Relaxed structures: Ca2GeO4

A uniaxial stress strained Ca2GeO4 along [110]. Positive strain is tensile. The atoms and the rest of the lattice relaxed, so that the only stress is the imposed one.

Ca2GeO4 (I4/mmm), unstable to distortion according to a learned potential, relaxed in LDA (GPAW):
{"group": "I4/mmm", "cell": {"a": 3.706, "c": 11.546}, "sites": [["Ca", "4e", 0, 0, 0.3544], ["Ge", "2a", 0, 0, 0], ["O", "4c", 0, 0.5, 0], ["O", "4e", 0, 0, 0.1629]]}

Ca2GeO4 (I4/mmm), unstable to distortion according to a learned potential, relaxed in TPSS (VASP):
{"group": "I4/mmm", "cell": {"a": 3.782, "c": 11.755}, "sites": [["Ca", "4e", 0, 0, 0.3549], ["Ge", "2a", 0, 0, 0], ["O", "4c", 0, 0.5, 0], ["O", "4e", 0, 0, 0.1627]]}

Ca2GeO4 (I4/mmm), unstable to distortion according to a learned potential, relaxed in mBEEF (VASP):
{"group": "I4/mmm", "cell": {"a": 3.749, "c": 11.793}, "sites": [["Ca", "4e", 0, 0, 0.3549], ["Ge", "2a", 0, 0, 0], ["O", "4c", 0, 0.5, 0], ["O", "4e", 0, 0, 0.1595]]}

Ca2GeO4 (I4/mmm), unstable to distortion according to a learned potential, relaxed in vdW-DF-cx (SIESTA):
{"group": "I4/mmm", "cell": {"a": 3.771, "c": 11.743}, "sites": [["Ca", "4e", 0, 0, 0.3546], ["Ge", "2a", 0, 0, 0], ["O", "4c", 0, 0.5, 0], ["O", "4e", 0, 0, 0.1632]]}

Ca2GeO4 (I4/mmm), +0.5% uniaxial strain along [110], relaxed in HSE06 (VASP):
{"group": "Fmmm", "cell": {"a": 5.277, "b": 5.307, "c": 11.702}, "sites": [["Ca", "8i", 0, 0, 0.3545], ["Ge", "4a", 0, 0, 0], ["O", "8e", 0.25, 0.25, 0], ["O", "8i", 0, 0, 0.1609]]}

Ca2GeO4 (I4/mmm), +0.5% uniaxial strain along [110], relaxed in PBEsol (ABINIT):
{"group": "Fmmm", "cell": {"a": 5.279, "b": 5.309, "c": 11.611}, "sites": [["Ca", "8i", 0, 0, 0.3545], ["Ge", "4a", 0, 0, 0], ["O", "8e", 0.25, 0.25, 0], ["O", "8i", 0, 0, 0.1625]]}

Ca2GeO4 (I4/mmm), +0.5% uniaxial strain along [110], relaxed in r2SCAN (VASP):
{"group": "Fmmm", "cell": {"a": 5.279, "b": 5.309, "c": 11.735}, "sites": [["Ca", "8i", 0, 0, 0.3545], ["Ge", "4a", 0, 0, 0], ["O", "8e", 0.25, 0.25, 0], ["O", "8i", 0, 0, 0.1612]]}

Ca2GeO4 (I4/mmm), +0.5% uniaxial strain along [110], relaxed in TPSS (VASP):
{"group": "Fmmm", "cell": {"a": 5.343, "b": 5.376, "c": 11.74}, "sites": [["Ca", "8i", 0, 0, 0.355], ["Ge", "4a", 0, 0, 0], ["O", "8e", 0.25, 0.25, 0], ["O", "8i", 0, 0, 0.1627]]}

Ca2GeO4 (I4/mmm), +0.5% uniaxial strain along [110], relaxed in mBEEF (VASP):
{"group": "Fmmm", "cell": {"a": 5.307, "b": 5.329, "c": 11.769}, "sites": [["Ca", "8i", 0, 0, 0.355], ["Ge", "4a", 0, 0, 0], ["O", "8e", 0.25, 0.25, 0], ["O", "8i", 0, 0, 0.1595]]}

Ca2GeO4 (I4/mmm), +0.5% uniaxial strain along [110], relaxed in vdW-DF-cx (SIESTA):
{"group": "Fmmm", "cell": {"a": 5.329, "b": 5.36, "c": 11.728}, "sites": [["Ca", "8i", 0, 0, 0.3547], ["Ge", "4a", 0, 0, 0], ["O", "8e", 0.25, 0.25, 0], ["O", "8i", 0, 0, 0.1632]]}

Ca2GeO4 (I4/mmm), +1% uniaxial strain along [110], relaxed in HSE06 (VASP):
{"group": "Fmmm", "cell": {"a": 5.274, "b": 5.334, "c": 11.684}, "sites": [["Ca", "8i", 0, 0, 0.3546], ["Ge", "4a", 0, 0, 0], ["O", "8e", 0.25, 0.25, 0], ["O", "8i", 0, 0, 0.1609]]}

Ca2GeO4 (I4/mmm), +1% uniaxial strain along [110], relaxed in PBEsol (ABINIT):
{"group": "Fmmm", "cell": {"a": 5.274, "b": 5.336, "c": 11.595}, "sites": [["Ca", "8i", 0, 0, 0.3547], ["Ge", "4a", 0, 0, 0], ["O", "8e", 0.25, 0.25, 0], ["O", "8i", 0, 0, 0.1625]]}

Ca2GeO4 (I4/mmm), +1% uniaxial strain along [110], relaxed in r2SCAN (VASP):
{"group": "Fmmm", "cell": {"a": 5.276, "b": 5.336, "c": 11.718}, "sites": [["Ca", "8i", 0, 0, 0.3546], ["Ge", "4a", 0, 0, 0], ["O", "8e", 0.25, 0.25, 0], ["O", "8i", 0, 0, 0.1612]]}

Ca2GeO4 (I4/mmm), +1% uniaxial strain along [110], relaxed in TPSS (VASP):
{"group": "Fmmm", "cell": {"a": 5.338, "b": 5.402, "c": 11.725}, "sites": [["Ca", "8i", 0, 0, 0.3552], ["Ge", "4a", 0, 0, 0], ["O", "8e", 0.25, 0.25, 0], ["O", "8i", 0, 0, 0.1627]]}

Ca2GeO4 (I4/mmm), +1% uniaxial strain along [110], relaxed in mBEEF (VASP):
{"group": "Fmmm", "cell": {"a": 5.302, "b": 5.356, "c": 11.753}, "sites": [["Ca", "8i", 0, 0, 0.3551], ["Ge", "4a", 0, 0, 0], ["O", "8e", 0.25, 0.25, 0], ["O", "8i", 0, 0, 0.1595]]}

Ca2GeO4 (I4/mmm), +1% uniaxial strain along [110], relaxed in vdW-DF-cx (SIESTA):
{"group": "Fmmm", "cell": {"a": 5.325, "b": 5.387, "c": 11.714}, "sites": [["Ca", "8i", 0, 0, 0.3548], ["Ge", "4a", 0, 0, 0], ["O", "8e", 0.25, 0.25, 0], ["O", "8i", 0, 0, 0.1632]]}

Ca2GeO4 (I4/mmm), +1.5% uniaxial strain along [110], relaxed in HSE06 (VASP):
{"group": "Fmmm", "cell": {"a": 5.271, "b": 5.36, "c": 11.667}, "sites": [["Ca", "8i", 0, 0, 0.3548], ["Ge", "4a", 0, 0, 0], ["O", "8e", 0.25, 0.25, 0], ["O", "8i", 0, 0, 0.1609]]}

Ca2GeO4 (I4/mmm), +1.5% uniaxial strain along [110], relaxed in PBEsol (ABINIT):
{"group": "Fmmm", "cell": {"a": 5.27, "b": 5.362, "c": 11.579}, "sites": [["Ca", "8i", 0, 0, 0.3548], ["Ge", "4a", 0, 0, 0], ["O", "8e", 0.25, 0.25, 0], ["O", "8i", 0, 0, 0.1625]]}

Ca2GeO4 (I4/mmm), +1.5% uniaxial strain along [110], relaxed in r2SCAN (VASP):
{"group": "Fmmm", "cell": {"a": 5.272, "b": 5.362, "c": 11.702}, "sites": [["Ca", "8i", 0, 0, 0.3548], ["Ge", "4a", 0, 0, 0], ["O", "8e", 0.25, 0.25, 0], ["O", "8i", 0, 0, 0.1612]]}

Ca2GeO4 (I4/mmm), +1.5% uniaxial strain along [110], relaxed in LDA (GPAW):
{"group": "Fmmm", "cell": {"a": 5.223, "b": 5.319, "c": 11.504}, "sites": [["Ca", "8i", 0, 0, 0.3549], ["Ge", "4a", 0, 0, 0], ["O", "8e", 0.25, 0.25, 0], ["O", "8i", 0, 0, 0.163]]}

Ca2GeO4 (I4/mmm), +1.5% uniaxial strain along [110], relaxed in TPSS (VASP):
{"group": "Fmmm", "cell": {"a": 5.333, "b": 5.429, "c": 11.711}, "sites": [["Ca", "8i", 0, 0, 0.3553], ["Ge", "4a", 0, 0, 0], ["O", "8e", 0.25, 0.25, 0], ["O", "8i", 0, 0, 0.1627]]}

Ca2GeO4 (I4/mmm), +1.5% uniaxial strain along [110], relaxed in mBEEF (VASP):
{"group": "Fmmm", "cell": {"a": 5.297, "b": 5.382, "c": 11.737}, "sites": [["Ca", "8i", 0, 0, 0.3552], ["Ge", "4a", 0, 0, 0], ["O", "8e", 0.25, 0.25, 0], ["O", "8i", 0, 0, 0.1595]]}

Ca2GeO4 (I4/mmm), +1.5% uniaxial strain along [110], relaxed in vdW-DF-cx (SIESTA):
{"group": "Fmmm", "cell": {"a": 5.321, "b": 5.414, "c": 11.699}, "sites": [["Ca", "8i", 0, 0, 0.355], ["Ge", "4a", 0, 0, 0], ["O", "8e", 0.25, 0.25, 0], ["O", "8i", 0, 0, 0.1633]]}

Ca2GeO4 (I4/mmm), +1.5% uniaxial strain along [110], other dimensions held, relaxed in HSE06 (VASP):
{"group": "Fmmm", "cell": {"a": 5.281, "b": 5.36, "c": 11.719}, "sites": [["Ca", "8i", 0, 0, 0.3547], ["Ge", "4a", 0, 0, 0], ["O", "8e", 0.25, 0.25, 0], ["O", "8i", 0, 0, 0.1606]]}

Ca2GeO4 (I4/mmm), +1.5% uniaxial strain along [110], other dimensions held, relaxed in PBEsol (ABINIT):
{"group": "Fmmm", "cell": {"a": 5.283, "b": 5.362, "c": 11.627}, "sites": [["Ca", "8i", 0, 0, 0.3548], ["Ge", "4a", 0, 0, 0], ["O", "8e", 0.25, 0.25, 0], ["O", "8i", 0, 0, 0.1622]]}

Ca2GeO4 (I4/mmm), +1.5% uniaxial strain along [110], other dimensions held, relaxed in r2SCAN (VASP):
{"group": "Fmmm", "cell": {"a": 5.283, "b": 5.362, "c": 11.752}, "sites": [["Ca", "8i", 0, 0, 0.3547], ["Ge", "4a", 0, 0, 0], ["O", "8e", 0.25, 0.25, 0], ["O", "8i", 0, 0, 0.161]]}

Ca2GeO4 (I4/mmm), +1.5% uniaxial strain along [110], other dimensions held, relaxed in TPSS (VASP):
{"group": "Fmmm", "cell": {"a": 5.349, "b": 5.429, "c": 11.754}, "sites": [["Ca", "8i", 0, 0, 0.3553], ["Ge", "4a", 0, 0, 0], ["O", "8e", 0.25, 0.25, 0], ["O", "8i", 0, 0, 0.1625]]}

Ca2GeO4 (I4/mmm), +1.5% uniaxial strain along [110], other dimensions held, relaxed in mBEEF (VASP):
{"group": "Fmmm", "cell": {"a": 5.303, "b": 5.382, "c": 11.793}, "sites": [["Ca", "8i", 0, 0, 0.3552], ["Ge", "4a", 0, 0, 0], ["O", "8e", 0.25, 0.25, 0], ["O", "8i", 0, 0, 0.1592]]}

Ca2GeO4 (I4/mmm), +1.5% uniaxial strain along [110], other dimensions held, relaxed in vdW-DF-cx (SIESTA):
{"group": "Fmmm", "cell": {"a": 5.334, "b": 5.414, "c": 11.743}, "sites": [["Ca", "8i", 0, 0, 0.3549], ["Ge", "4a", 0, 0, 0], ["O", "8e", 0.25, 0.25, 0], ["O", "8i", 0, 0, 0.163]]}
